Relaxed structures: SeO2

In SeO2, a fraction x of the Se atoms was replaced by Te. Every composition used one cell of 12 atoms with 4 of these sites, and the atoms and the lattice relaxed.

TeSe3O8 (Pm), relaxed in HSE06+D3 (VASP) (doubtful: two programs disagree under rev-vdW-DF2):
{"group": "Pm", "cell": {"a": 4.52, "b": 5.117, "c": 7.783, "beta": 90.49}, "sites": [["O", "1a", 0.2204, 0, 0.8026], ["O", "1a", 0.7668, 0, 0.2855], ["O", "1b", 0.3821, 0.5, 0.0909], ["O", "1b", 0.6392, 0.5, 0.5793], ["O", "2c", 0.1804, 0.2525, 0.479], ["O", "2c", 0.8281, 0.2525, 0.9654], ["Se", "1a", 0.0953, 0, 0.9987], ["Se", "1b", 0.2827, 0.5, 0.6223], ["Se", "1b", 0.736, 0.5, 0.1208], ["Te", "1a", 0.8604, 0, 0.5104]]}

TeSeO4 (Pmc21), unstable to distortion according to a learned potential, relaxed in HSE06+D3 (VASP) (doubtful: two programs disagree under rev-vdW-DF2):
{"group": "Pmc2_1", "cell": {"a": 5.205, "b": 4.252, "c": 8.18}, "sites": [["O", "2a", 0, 0.2083, 0.7145], ["O", "2b", 0.5, 0.339, 0.4025], ["O", "4c", 0.2434, 0.1781, 0.028], ["Se", "2a", 0, 0.1091, 0.5202], ["Te", "2b", 0.5, 0.2426, 0.8572]]}

TeSeO4 (Pmc21), unstable to distortion according to a learned potential, relaxed in rev-vdW-DF2 (VASP) (doubtful: two programs disagree under rev-vdW-DF2):
{"group": "Pmc2_1", "cell": {"a": 5.256, "b": 4.177, "c": 7.97}, "sites": [["O", "2a", 0, 0.2178, 0.7195], ["O", "2b", 0.5, 0.3166, 0.404], ["O", "4c", 0.2446, 0.1931, 0.0318], ["Se", "2a", 0, 0.109, 0.5156], ["Te", "2b", 0.5, 0.2474, 0.8478]]}

TeSeO4 (Pmc21), unstable to distortion according to a learned potential, relaxed in r2SCAN+D3(BJ) (VASP) (doubtful: two programs disagree under rev-vdW-DF2):
{"group": "Pmc2_1", "cell": {"a": 5.214, "b": 4.226, "c": 7.917}, "sites": [["O", "2a", 0, 0.2238, 0.7155], ["O", "2b", 0.5, 0.3306, 0.4074], ["O", "4c", 0.2437, 0.1814, 0.0307], ["Se", "2a", 0, 0.1116, 0.5145], ["Te", "2b", 0.5, 0.2476, 0.8517]]}

Te3SeO8 (Pm), unstable to distortion according to a learned potential, relaxed in HSE06+D3 (VASP) (doubtful: two programs disagree under rev-vdW-DF2):
{"group": "Pm", "cell": {"a": 4.328, "b": 5.248, "c": 8.128, "beta": 90.75}, "sites": [["O", "1a", 0.2031, 0, 0.7888], ["O", "1a", 0.7801, 0, 0.2746], ["O", "1b", 0.3397, 0.5, 0.0927], ["O", "1b", 0.6817, 0.5, 0.5911], ["O", "2c", 0.1913, 0.2465, 0.4797], ["O", "2c", 0.8182, 0.2449, 0.9663], ["Se", "1a", 0.0949, 0, 0.9829], ["Te", "1a", 0.8615, 0, 0.4946], ["Te", "1b", 0.2702, 0.5, 0.6442], ["Te", "1b", 0.75, 0.5, 0.1384]]}

Te3SeO8 (Pm), unstable to distortion according to a learned potential, relaxed in rev-vdW-DF2 (VASP) (doubtful: two programs disagree under rev-vdW-DF2):
{"group": "Pm", "cell": {"a": 4.241, "b": 5.292, "c": 7.947, "beta": 90.68}, "sites": [["O", "1a", 0.2146, 0, 0.7839], ["O", "1a", 0.7721, 0, 0.2689], ["O", "1b", 0.3176, 0.5, 0.0926], ["O", "1b", 0.7018, 0.5, 0.5917], ["O", "2c", 0.2058, 0.2464, 0.4759], ["O", "2c", 0.8061, 0.2465, 0.9617], ["Se", "1a", 0.0966, 0, 0.9872], ["Te", "1a", 0.8574, 0, 0.4998], ["Te", "1b", 0.2699, 0.5, 0.6527], ["Te", "1b", 0.7462, 0.5, 0.1472]]}

Te3SeO8 (Pm), unstable to distortion according to a learned potential, relaxed in r2SCAN+D3(BJ) (VASP) (doubtful: two programs disagree under rev-vdW-DF2):
{"group": "Pm", "cell": {"a": 4.324, "b": 5.252, "c": 7.866, "beta": 90.76}, "sites": [["O", "1a", 0.2245, 0, 0.7891], ["O", "1a", 0.763, 0, 0.2732], ["O", "1b", 0.3383, 0.5, 0.0874], ["O", "1b", 0.6803, 0.5, 0.5874], ["O", "2c", 0.1867, 0.2467, 0.4767], ["O", "2c", 0.823, 0.2455, 0.9627], ["Se", "1a", 0.1024, 0, 0.9893], ["Te", "1a", 0.8547, 0, 0.5016], ["Te", "1b", 0.2682, 0.5, 0.6492], ["Te", "1b", 0.7492, 0.5, 0.1431]]}

TeO2 (Pmc21), unstable to distortion according to a learned potential, relaxed in rev-vdW-DF2 (VASP) (doubtful: two programs disagree under rev-vdW-DF2):
{"group": "Pmc2_1", "cell": {"a": 5.366, "b": 4.277, "c": 7.862}, "sites": [["O", "2a", 0, 0.2066, 0.73], ["O", "2b", 0.5, 0.2847, 0.4107], ["O", "4c", 0.2491, 0.2214, 0.0315], ["Te", "2a", 0, 0.1123, 0.4946], ["Te", "2b", 0.5, 0.2871, 0.8522]]}

TeO2 (Pmc21), unstable to distortion according to a learned potential, relaxed in r2SCAN+D3(BJ) (VASP) (doubtful: two programs disagree under rev-vdW-DF2):
{"group": "Pmc2_1", "cell": {"a": 5.332, "b": 4.364, "c": 7.791}, "sites": [["O", "2a", 0, 0.2173, 0.7251], ["O", "2b", 0.5, 0.3109, 0.4153], ["O", "4c", 0.2494, 0.1987, 0.0304], ["Te", "2a", 0, 0.1188, 0.4935], ["Te", "2b", 0.5, 0.2801, 0.8558]]}
